Relaxed structures: GaAlP2

One point defect at a time was put into GaAlP2: Al vacancy (site 1 of 4); P-on-Ga antisite (site 1 of 4). The perfect cell has 32 atoms. Its lattice was held, and the atoms relaxed.

GaAlP2 (C2), relaxed in r2SCAN+D3(BJ):
{"group": "C2", "cell": {"a": 7.697, "b": 21.76, "c": 5.444, "beta": 134.98}, "sites": [["Al", "2a", 0, 0.0001, 0], ["Al", "2a", 0, 0.2499, 0], ["Al", "2a", 0, 0.7498, 0], ["Al", "2b", 0, 0.8751, 0.5], ["Ga", "2a", 0, 0.5002, 0], ["Ga", "2b", 0, 0.125, 0.5], ["Ga", "2b", 0, 0.3752, 0.5], ["Ga", "2b", 0, 0.6248, 0.5], ["P", "4c", 0.2498, 0.4377, 0.9999], ["P", "4c", 0.2498, 0.0625, 0.5002], ["P", "4c", 0.2499, 0.8125, 0.4995], ["P", "4c", 0.2499, 0.6873, 0.9994]]}

A neutral Al vacancy (site 1 of 4) in GaAlP2 (C2), 32-atom cell, relaxed in r2SCAN:
31
Lattice="0.0062 0 -7.7294 7.7285 0 -0.0062 -3.8642 -10.9368 0.0031" pbc="T T T"
Al -1.923 -8.235 -5.764
Ga 1.941 -8.235 -5.769
P 0.009 -6.847 -5.781
P 3.872 -6.836 -5.793
Ga 1.97 -2.702 -5.798
Ga 5.772 -2.698 -5.804
P 0.009 -1.387 -5.812
P 3.87 -1.311 -5.822
P -1.96 -9.632 -3.854
P 1.966 -9.632 -3.876
Al 3.867 -5.459 -3.868
Al 0.003 -5.449 -3.865
P 1.942 -4.08 -3.863
P 5.793 -4.08 -3.873
Ga 0.003 -0.071 -3.865
Ga -1.935 -8.235 -1.96
Al 1.929 -8.235 -1.965
P -0.003 -6.847 -1.948
P 3.862 -6.836 -1.943
Ga 1.963 -2.698 -1.932
Ga 5.764 -2.702 -1.938
P -0.003 -1.387 -1.917
P 3.864 -1.311 -1.913
Ga 0 -10.881 0
P -1.943 -9.553 0.002
P 1.943 -9.553 -0.002
Al 0 -5.487 0
Al 3.864 -5.467 -0.003
P 1.934 -4.103 -0.002
P 5.795 -4.103 -0.004
Al 0 0.001 0

A neutral Al vacancy (site 1 of 4) in GaAlP2 (C2), 32-atom cell, relaxed in PBEsol:
31
Lattice="-0.0009 0 -7.7161 7.7163 0 0.0009 -3.8582 -10.9106 -0.0005" pbc="T T T"
P 5.765 -4.066 -7.714
P 3.858 -6.855 -5.769
P 0.005 -6.824 -5.779
Ga 1.978 -2.672 -5.774
Ga 5.743 -2.667 -5.775
P 0.005 -1.375 -5.791
Al -1.908 -8.241 -5.74
Ga 1.914 -8.24 -5.744
P 3.86 -1.239 -5.722
P 1.858 -9.681 -3.871
Al 3.858 -5.456 -3.858
Al 0 -5.434 -3.858
P 1.939 -4.066 -3.854
P 5.776 -4.066 -3.861
Ga 0 -0.025 -3.858
P -1.859 -9.681 -3.845
Ga -1.915 -8.24 -1.972
Al 1.907 -8.241 -1.976
P 3.856 -1.239 -1.994
P 3.857 -6.855 -1.946
P -0.006 -6.824 -1.938
Ga 1.973 -2.667 -1.94
Ga 5.737 -2.672 -1.941
P -0.006 -1.375 -1.925
Ga 0 -10.892 0
P -1.929 -9.54 -0.001
P 1.929 -9.54 0.001
Al 3.858 -5.478 0
Al 0 -5.441 0
P 1.951 -4.066 -0.001
Al 0 0.001 0

A neutral Al vacancy (site 1 of 4) in GaAlP2 (C2), 32-atom cell, relaxed in r2SCAN+D3(BJ):
31
Lattice="0.0003 0 -7.7008 7.6967 0 -0.0003 -3.8484 -10.8801 0.0001" pbc="T T T"
P 5.762 -4.071 -7.7
P 0.004 -6.806 -5.763
P 3.851 -6.816 -5.764
Ga 1.964 -2.679 -5.769
Ga 5.738 -2.674 -5.771
P 0.005 -1.377 -5.787
P 3.85 -1.275 -5.762
Al -1.911 -8.203 -5.739
Ga 1.919 -8.203 -5.741
P 1.914 -9.611 -3.86
Al 0 -5.42 -3.85
Al 3.849 -5.436 -3.851
P 5.764 -4.059 -3.854
Ga 0 -0.055 -3.85
P -1.914 -9.611 -3.841
P 1.933 -4.059 -3.847
Ga -1.919 -8.203 -1.96
Al 1.912 -8.203 -1.962
P -0.004 -6.806 -1.937
P 3.846 -6.816 -1.938
Ga 1.959 -2.674 -1.93
Ga 5.733 -2.679 -1.932
P -0.005 -1.377 -1.914
P 3.847 -1.275 -1.939
Ga 0 -10.837 0
P -1.931 -9.506 0
P 1.931 -9.506 0
Al 3.848 -5.451 0
Al 0 -5.443 0
P 1.935 -4.071 -0.001
Al 0 0.001 0

A neutral P-on-Ga antisite (site 1 of 4) in GaAlP2 (C2), 32-atom cell, spin-polarized, relaxed in r2SCAN:
32
Lattice="0.0062 0 -7.7294 7.7285 0 -0.0062 -3.8642 -10.9368 0.0031" pbc="T T T"
P 5.801 -4.085 -7.732
Al -1.934 -8.209 -5.801
Ga 1.939 -8.21 -5.803
P 0.003 -6.843 -5.805
P 3.868 -6.831 -5.809
Ga 1.933 -2.731 -5.791
Ga 5.804 -2.725 -5.796
P 0.007 -1.371 -5.786
P 3.865 -1.354 -5.754
Al 0.003 -10.896 -3.865
P -1.939 -9.561 -3.863
P 1.945 -9.561 -3.867
Al 0.003 -5.479 -3.865
Al 3.867 -5.47 -3.868
P 1.937 -4.106 -3.863
P 5.797 -4.106 -3.873
Ga 0.003 0 -3.865
P 3.869 -1.354 -1.982
Ga -1.933 -8.21 -1.927
Al 1.94 -8.209 -1.928
P 0.003 -6.843 -1.924
P 3.867 -6.831 -1.927
Ga 1.931 -2.725 -1.94
Ga 5.801 -2.731 -1.945
P -0.001 -1.371 -1.943
P -1.972 -9.594 0.002
P 1.972 -9.594 -0.002
Al 0 -5.458 0
Al 3.864 -5.455 -0.003
P 1.933 -4.085 -0.003
Al 0 -0.04 0
P 3.864 -0.014 -0.003

A neutral P-on-Ga antisite (site 1 of 4) in GaAlP2 (C2), 32-atom cell, spin-polarized, relaxed in PBEsol:
32
Lattice="-0.0009 0 -7.7161 7.7163 0 0.0009 -3.8582 -10.9106 -0.0005" pbc="T T T"
P 1.941 -9.596 -7.714
P 5.784 -4.069 -7.712
Al -1.929 -8.192 -5.796
Ga 1.923 -8.192 -5.795
P 0 -6.823 -5.793
P 3.853 -6.828 -5.803
Ga 1.927 -2.72 -5.783
Ga 5.788 -2.711 -5.783
P 0.003 -1.369 -5.772
P 3.853 -1.332 -5.758
Al 0 -10.857 -3.858
P -1.944 -9.535 -3.855
P 1.943 -9.535 -3.861
Al 0 -5.455 -3.858
Al 3.858 -5.473 -3.858
P 1.941 -4.088 -3.854
P 5.774 -4.088 -3.862
Ga 0 0.001 -3.858
P 3.862 -1.332 -1.958
Ga -1.923 -8.192 -1.921
Al 1.928 -8.192 -1.92
P -0.001 -6.823 -1.923
P 3.862 -6.828 -1.912
Ga 1.928 -2.711 -1.932
Ga 5.788 -2.72 -1.932
P -0.004 -1.369 -1.944
P -1.942 -9.596 -0.002
Al 0 -5.442 0
Al 3.858 -5.443 0
P 1.932 -4.069 -0.003
Al 0 -0.049 0
P 3.858 -0.027 0

A neutral P-on-Ga antisite (site 1 of 4) in GaAlP2 (C2), 32-atom cell, spin-polarized, relaxed in r2SCAN+D3(BJ):
32
Lattice="0.0003 0 -7.7008 7.6967 0 -0.0003 -3.8484 -10.8801 0.0001" pbc="T T T"
P 5.771 -4.062 -7.699
Al -1.929 -8.169 -5.783
Ga 1.925 -8.169 -5.781
P -0.001 -6.807 -5.784
P 3.847 -6.798 -5.786
Ga 1.922 -2.716 -5.769
Ga 5.774 -2.709 -5.771
P 0.003 -1.364 -5.764
P 3.845 -1.342 -5.732
Al 0 -10.837 -3.85
P 1.935 -9.51 -3.851
Al 0 -5.449 -3.85
Al 3.849 -5.445 -3.851
P 5.768 -4.084 -3.854
Ga 0 0.001 -3.85
P -1.935 -9.51 -3.85
P 1.929 -4.084 -3.847
P 3.852 -1.342 -1.969
Ga -1.925 -8.169 -1.92
Al 1.929 -8.169 -1.918
P 0.001 -6.807 -1.917
P 3.85 -6.798 -1.915
Ga 1.923 -2.709 -1.931
Ga 5.775 -2.716 -1.932
P -0.002 -1.364 -1.937
P -1.96 -9.55 0
P 1.96 -9.55 0
Al 0 -5.429 0
Al 3.848 -5.427 0
P 1.926 -4.062 -0.002
Al 0 -0.042 0
P 3.848 -0.015 0
